Relaxed structures: C18H12F4

A uniaxial stress strained C18H12F4 along [010]. Positive strain is tensile. The atoms and the rest of the lattice relaxed, so that the only stress is the imposed one.

C18H12F4 (P-1), -2% uniaxial strain along [010], relaxed in HSE06+D3 (VASP):
{"group": "P-1", "cell": {"a": 6.748, "b": 7.148, "c": 7.691, "alpha": 83.78, "beta": 70.35, "gamma": 81.08}, "sites": [["C", "2i", 0.1022, 0.9604, 0.9807], ["C", "2i", 0.186, 0.7874, 0.8903], ["C", "2i", 0.1985, 0.6935, 0.356], ["C", "2i", 0.2989, 0.5237, 0.2808], ["C", "2i", 0.3256, 0.8155, 0.3797], ["C", "2i", 0.3638, 0.4003, 0.7414], ["C", "2i", 0.3904, 0.7109, 0.8519], ["C", "2i", 0.4569, 0.2281, 0.667], ["C", "2i", 0.4827, 0.5312, 0.7701], ["F", "2i", 0.1758, 0.4046, 0.2539], ["F", "2i", 0.234, 0.9852, 0.4485], ["H", "2i", 0.0288, 0.7305, 0.3925], ["H", "2i", 0.0753, 0.7173, 0.8534], ["H", "2i", 0.1932, 0.434, 0.78], ["H", "2i", 0.2102, 0.0314, 0.0209], ["H", "2i", 0.3639, 0.1279, 0.6458], ["H", "2i", 0.4972, 0.7877, 0.8867]]}

C18H12F4 (P-1), -2% uniaxial strain along [010], relaxed in rVV10 (our DFT code):
{"group": "P-1", "cell": {"a": 6.696, "b": 7.141, "c": 7.494, "alpha": 82.78, "beta": 72.19, "gamma": 80.28}, "sites": [["C", "2i", 0.1043, 0.9606, 0.9792], ["C", "2i", 0.1875, 0.7879, 0.8884], ["C", "2i", 0.1927, 0.698, 0.3591], ["C", "2i", 0.2929, 0.5266, 0.2848], ["C", "2i", 0.3228, 0.8214, 0.3795], ["C", "2i", 0.3649, 0.3971, 0.7416], ["C", "2i", 0.3955, 0.7105, 0.8484], ["C", "2i", 0.4576, 0.2226, 0.669], ["C", "2i", 0.4865, 0.5298, 0.7676], ["F", "2i", 0.1663, 0.4055, 0.2592], ["F", "2i", 0.2305, 0.9948, 0.4468], ["H", "2i", 0.0216, 0.7355, 0.3973], ["H", "2i", 0.0745, 0.7166, 0.8522], ["H", "2i", 0.193, 0.4315, 0.7817], ["H", "2i", 0.2145, 0.0332, 0.0182], ["H", "2i", 0.3631, 0.1212, 0.65], ["H", "2i", 0.495, 0.2116, 0.1184]]}

C18H12F4 (P-1), -2% uniaxial strain along [010], relaxed in r2SCAN+D3(BJ) (our DFT code):
{"group": "P-1", "cell": {"a": 6.752, "b": 7.121, "c": 7.53, "alpha": 82.59, "beta": 70.61, "gamma": 80.6}, "sites": [["C", "2i", 0.1027, 0.9602, 0.9799], ["C", "2i", 0.1861, 0.7879, 0.8894], ["C", "2i", 0.196, 0.6944, 0.3562], ["C", "2i", 0.2975, 0.5246, 0.2806], ["C", "2i", 0.3225, 0.8166, 0.3803], ["C", "2i", 0.3655, 0.3995, 0.7401], ["C", "2i", 0.3915, 0.7106, 0.8505], ["C", "2i", 0.4597, 0.2269, 0.666], ["C", "2i", 0.4836, 0.531, 0.7693], ["F", "2i", 0.1765, 0.4056, 0.2518], ["F", "2i", 0.2303, 0.9862, 0.4487], ["H", "2i", 0.0267, 0.7316, 0.3918], ["H", "2i", 0.0754, 0.7175, 0.853], ["H", "2i", 0.1953, 0.4337, 0.778], ["H", "2i", 0.2109, 0.0313, 0.0196], ["H", "2i", 0.3679, 0.1264, 0.6443], ["H", "2i", 0.4982, 0.7879, 0.8848]]}

C18H12F4 (P-1), -1% uniaxial strain along [010], relaxed in HSE06+D3 (VASP):
{"group": "P-1", "cell": {"a": 6.728, "b": 7.219, "c": 7.622, "alpha": 84.26, "beta": 70.8, "gamma": 80.75}, "sites": [["C", "2i", 0.1023, 0.9595, 0.9808], ["C", "2i", 0.185, 0.7872, 0.8894], ["C", "2i", 0.1997, 0.6953, 0.357], ["C", "2i", 0.2996, 0.5254, 0.2829], ["C", "2i", 0.3277, 0.8172, 0.3775], ["C", "2i", 0.3614, 0.3991, 0.7438], ["C", "2i", 0.3895, 0.7093, 0.8513], ["C", "2i", 0.4542, 0.2268, 0.6709], ["C", "2i", 0.4813, 0.5299, 0.7696], ["F", "2i", 0.1756, 0.4065, 0.2588], ["F", "2i", 0.2362, 0.987, 0.4447], ["H", "2i", 0.0296, 0.7324, 0.3951], ["H", "2i", 0.0735, 0.7186, 0.8519], ["H", "2i", 0.1904, 0.4332, 0.784], ["H", "2i", 0.2111, 0.0286, 0.0219], ["H", "2i", 0.3605, 0.1268, 0.6518], ["H", "2i", 0.4972, 0.7849, 0.8864]]}

C18H12F4 (P-1), -1% uniaxial strain along [010], relaxed in rVV10 (our DFT code):
{"group": "P-1", "cell": {"a": 6.68, "b": 7.211, "c": 7.409, "alpha": 83.56, "beta": 72.73, "gamma": 80.12}, "sites": [["C", "2i", 0.1042, 0.9602, 0.9792], ["C", "2i", 0.1868, 0.7881, 0.8868], ["C", "2i", 0.1939, 0.6991, 0.3594], ["C", "2i", 0.2939, 0.5273, 0.2867], ["C", "2i", 0.3244, 0.8227, 0.3768], ["C", "2i", 0.3632, 0.3965, 0.7431], ["C", "2i", 0.3948, 0.7101, 0.8469], ["C", "2i", 0.4557, 0.2215, 0.6722], ["C", "2i", 0.4852, 0.5294, 0.7666], ["F", "2i", 0.1668, 0.4057, 0.2641], ["F", "2i", 0.2324, 0.9966, 0.4418], ["H", "2i", 0.0227, 0.7366, 0.3985], ["H", "2i", 0.0732, 0.7178, 0.8497], ["H", "2i", 0.1911, 0.431, 0.784], ["H", "2i", 0.2152, 0.0313, 0.0195], ["H", "2i", 0.3608, 0.12, 0.6552], ["H", "2i", 0.4951, 0.2127, 0.1195]]}

C18H12F4 (P-1), -1% uniaxial strain along [010], relaxed in r2SCAN+D3(BJ) (our DFT code):
{"group": "P-1", "cell": {"a": 6.734, "b": 7.191, "c": 7.46, "alpha": 83.06, "beta": 71.03, "gamma": 80.22}, "sites": [["C", "2i", 0.103, 0.9595, 0.9797], ["C", "2i", 0.1855, 0.7878, 0.8883], ["C", "2i", 0.1971, 0.6968, 0.357], ["C", "2i", 0.298, 0.5267, 0.2825], ["C", "2i", 0.3246, 0.8185, 0.3784], ["C", "2i", 0.3635, 0.3989, 0.7419], ["C", "2i", 0.3912, 0.7092, 0.8495], ["C", "2i", 0.4571, 0.2258, 0.6693], ["C", "2i", 0.4827, 0.5297, 0.7687], ["F", "2i", 0.1755, 0.4083, 0.2563], ["F", "2i", 0.2326, 0.9885, 0.4451], ["H", "2i", 0.0273, 0.7346, 0.3937], ["H", "2i", 0.0741, 0.7192, 0.851], ["H", "2i", 0.1927, 0.4335, 0.7812], ["H", "2i", 0.2121, 0.0288, 0.0201], ["H", "2i", 0.3645, 0.1256, 0.6497], ["H", "2i", 0.4986, 0.7851, 0.8842]]}

C18H12F4 (P-1), +1% uniaxial strain along [010], relaxed in HSE06+D3 (VASP):
{"group": "P-1", "cell": {"a": 6.671, "b": 7.37, "c": 7.523, "alpha": 84.95, "beta": 71.95, "gamma": 79.69}, "sites": [["C", "2i", 0.1029, 0.9584, 0.9789], ["C", "2i", 0.1822, 0.7863, 0.8887], ["C", "2i", 0.2016, 0.7005, 0.3596], ["C", "2i", 0.3009, 0.5306, 0.2878], ["C", "2i", 0.3321, 0.82, 0.3744], ["C", "2i", 0.356, 0.3986, 0.7473], ["C", "2i", 0.3886, 0.7063, 0.8476], ["C", "2i", 0.448, 0.2262, 0.6769], ["C", "2i", 0.4784, 0.5269, 0.768], ["F", "2i", 0.1743, 0.4137, 0.2692], ["F", "2i", 0.2412, 0.9898, 0.4389], ["H", "2i", 0.0301, 0.7389, 0.4005], ["H", "2i", 0.0666, 0.7199, 0.8547], ["H", "2i", 0.1838, 0.4346, 0.7896], ["H", "2i", 0.2162, 0.0249, 0.0167], ["H", "2i", 0.3527, 0.1281, 0.6616], ["H", "2i", 0.4997, 0.78, 0.8792]]}

C18H12F4 (P-1), +1% uniaxial strain along [010], relaxed in r2SCAN+D3(BJ) (our DFT code):
{"group": "P-1", "cell": {"a": 6.682, "b": 7.341, "c": 7.349, "alpha": 83.78, "beta": 72.34, "gamma": 79.12}, "sites": [["C", "2i", 0.1036, 0.9582, 0.9781], ["C", "2i", 0.1825, 0.7867, 0.8875], ["C", "2i", 0.1998, 0.7015, 0.36], ["C", "2i", 0.2999, 0.5314, 0.2881], ["C", "2i", 0.3295, 0.8214, 0.3754], ["C", "2i", 0.3579, 0.3979, 0.7455], ["C", "2i", 0.3897, 0.7061, 0.8458], ["C", "2i", 0.4508, 0.2249, 0.6753], ["C", "2i", 0.4794, 0.5268, 0.7668], ["F", "2i", 0.175, 0.4144, 0.2682], ["F", "2i", 0.2379, 0.9913, 0.4392], ["H", "2i", 0.0288, 0.7405, 0.3998], ["H", "2i", 0.0671, 0.72, 0.8538], ["H", "2i", 0.1861, 0.4343, 0.7871], ["H", "2i", 0.2169, 0.025, 0.0153], ["H", "2i", 0.3566, 0.1264, 0.6596], ["H", "2i", 0.4995, 0.2197, 0.1232]]}

C18H12F4 (P-1), +2% uniaxial strain along [010], relaxed in HSE06+D3 (VASP):
{"group": "P-1", "cell": {"a": 6.637, "b": 7.445, "c": 7.453, "alpha": 85.62, "beta": 72.7, "gamma": 79.39}, "sites": [["C", "2i", 0.1031, 0.9576, 0.9793], ["C", "2i", 0.1812, 0.7863, 0.888], ["C", "2i", 0.2032, 0.7015, 0.3616], ["C", "2i", 0.3019, 0.5317, 0.2909], ["C", "2i", 0.3351, 0.8206, 0.3727], ["C", "2i", 0.3531, 0.3983, 0.7505], ["C", "2i", 0.388, 0.7052, 0.8469], ["C", "2i", 0.4444, 0.226, 0.6812], ["C", "2i", 0.4769, 0.5261, 0.7676], ["F", "2i", 0.174, 0.415, 0.2758], ["F", "2i", 0.2446, 0.9904, 0.4358], ["H", "2i", 0.0311, 0.74, 0.4049], ["H", "2i", 0.0644, 0.7212, 0.8532], ["H", "2i", 0.1803, 0.4345, 0.7952], ["H", "2i", 0.2175, 0.0221, 0.0189], ["H", "2i", 0.348, 0.1281, 0.6687], ["H", "2i", 0.4995, 0.2223, 0.1213]]}

C18H12F4 (P-1), +2% uniaxial strain along [010], relaxed in rVV10 (our DFT code):
{"group": "P-1", "cell": {"a": 6.595, "b": 7.264, "c": 7.435, "alpha": 84.92, "beta": 79.3, "gamma": 73.68}, "sites": [["C", "2i", 0.1048, 0.9784, 0.9577], ["C", "2i", 0.1827, 0.8852, 0.7873], ["C", "2i", 0.1978, 0.3625, 0.7045], ["C", "2i", 0.2964, 0.2934, 0.533], ["C", "2i", 0.3324, 0.3721, 0.8246], ["C", "2i", 0.354, 0.7483, 0.397], ["C", "2i", 0.3926, 0.8434, 0.7058], ["C", "2i", 0.4451, 0.6809, 0.2226], ["C", "2i", 0.4803, 0.7647, 0.5262], ["F", "2i", 0.1652, 0.2791, 0.4141], ["F", "2i", 0.2416, 0.4328, 0.9978], ["H", "2i", 0.0245, 0.4054, 0.7437], ["H", "2i", 0.0643, 0.8491, 0.7216], ["H", "2i", 0.18, 0.7924, 0.4341], ["H", "2i", 0.2209, 0.0191, 0.0229], ["H", "2i", 0.3472, 0.6693, 0.1238], ["H", "2i", 0.4929, 0.1249, 0.2208]]}

C18H12F4 (P-1), +2% uniaxial strain along [010], relaxed in r2SCAN+D3(BJ) (our DFT code):
{"group": "P-1", "cell": {"a": 6.651, "b": 7.274, "c": 7.414, "alpha": 84.53, "beta": 78.83, "gamma": 73.12}, "sites": [["C", "2i", 0.1037, 0.9783, 0.9576], ["C", "2i", 0.1817, 0.8861, 0.787], ["C", "2i", 0.2012, 0.3619, 0.7028], ["C", "2i", 0.3007, 0.2916, 0.5323], ["C", "2i", 0.3322, 0.3732, 0.8225], ["C", "2i", 0.3553, 0.7482, 0.3976], ["C", "2i", 0.3894, 0.8447, 0.7053], ["C", "2i", 0.4475, 0.6796, 0.2243], ["C", "2i", 0.4781, 0.7658, 0.5262], ["F", "2i", 0.1745, 0.2758, 0.4153], ["F", "2i", 0.241, 0.4351, 0.9925], ["H", "2i", 0.0297, 0.4037, 0.7419], ["H", "2i", 0.0655, 0.8508, 0.7219], ["H", "2i", 0.183, 0.792, 0.4343], ["H", "2i", 0.218, 0.0175, 0.0223], ["H", "2i", 0.3523, 0.6671, 0.1259], ["H", "2i", 0.4988, 0.1235, 0.2219]]}

C18H12F4 (P-1), +2% uniaxial strain along [010], other dimensions held, relaxed in HSE06+D3 (VASP):
{"group": "P-1", "cell": {"a": 6.689, "b": 7.443, "c": 7.515, "alpha": 84.75, "beta": 72.56, "gamma": 79.7}, "sites": [["C", "2i", 0.1022, 0.9581, 0.9791], ["C", "2i", 0.1789, 0.7874, 0.8898], ["C", "2i", 0.2091, 0.6935, 0.3592], ["C", "2i", 0.3075, 0.5258, 0.2875], ["C", "2i", 0.3389, 0.8127, 0.3731], ["C", "2i", 0.3512, 0.4021, 0.7497], ["C", "2i", 0.384, 0.7076, 0.8486], ["C", "2i", 0.4425, 0.232, 0.6791], ["C", "2i", 0.4729, 0.5302, 0.7693], ["F", "2i", 0.1811, 0.4092, 0.2708], ["F", "2i", 0.2484, 0.9799, 0.4381], ["H", "2i", 0.0385, 0.7306, 0.401], ["H", "2i", 0.0626, 0.7222, 0.8562], ["H", "2i", 0.18, 0.4368, 0.7927], ["H", "2i", 0.2167, 0.0229, 0.0164], ["H", "2i", 0.3476, 0.1343, 0.6644], ["H", "2i", 0.4956, 0.7803, 0.8797]]}

C18H12F4 (P-1), +2% uniaxial strain along [010], other dimensions held, relaxed in rVV10 (our DFT code):
{"group": "P-1", "cell": {"a": 6.655, "b": 7.365, "c": 7.434, "alpha": 83.76, "beta": 79.58, "gamma": 72.96}, "sites": [["C", "2i", 0.1038, 0.9779, 0.9578], ["C", "2i", 0.1795, 0.889, 0.7872], ["C", "2i", 0.2043, 0.3601, 0.6979], ["C", "2i", 0.3026, 0.2892, 0.5288], ["C", "2i", 0.3372, 0.3735, 0.8171], ["C", "2i", 0.351, 0.7472, 0.4008], ["C", "2i", 0.3879, 0.8451, 0.7071], ["C", "2i", 0.4421, 0.6778, 0.2289], ["C", "2i", 0.4755, 0.767, 0.5292], ["F", "2i", 0.1723, 0.2723, 0.411], ["F", "2i", 0.2464, 0.437, 0.9875], ["H", "2i", 0.0322, 0.4018, 0.736], ["H", "2i", 0.0609, 0.8578, 0.7203], ["H", "2i", 0.1783, 0.7889, 0.437], ["H", "2i", 0.2204, 0.0135, 0.0239], ["H", "2i", 0.3453, 0.6627, 0.1313], ["H", "2i", 0.4979, 0.1271, 0.2185]]}

C18H12F4 (P-1), +2% uniaxial strain along [010], other dimensions held, relaxed in r2SCAN+D3(BJ) (our DFT code):
{"group": "P-1", "cell": {"a": 6.702, "b": 7.35, "c": 7.413, "alpha": 83.77, "beta": 79.17, "gamma": 72.89}, "sites": [["C", "2i", 0.1028, 0.9782, 0.9579], ["C", "2i", 0.1793, 0.8885, 0.7877], ["C", "2i", 0.2074, 0.3592, 0.6957], ["C", "2i", 0.3065, 0.2878, 0.5272], ["C", "2i", 0.3366, 0.3733, 0.8153], ["C", "2i", 0.3529, 0.748, 0.4012], ["C", "2i", 0.3854, 0.8465, 0.7073], ["C", "2i", 0.4449, 0.6781, 0.2299], ["C", "2i", 0.474, 0.768, 0.5296], ["F", "2i", 0.1815, 0.2701, 0.4106], ["F", "2i", 0.2456, 0.4371, 0.9832], ["H", "2i", 0.0372, 0.4, 0.7334], ["H", "2i", 0.0633, 0.8556, 0.7219], ["H", "2i", 0.1821, 0.79, 0.4366], ["H", "2i", 0.2171, 0.0147, 0.0233], ["H", "2i", 0.3509, 0.6632, 0.1319], ["H", "2i", 0.4967, 0.8766, 0.7808]]}
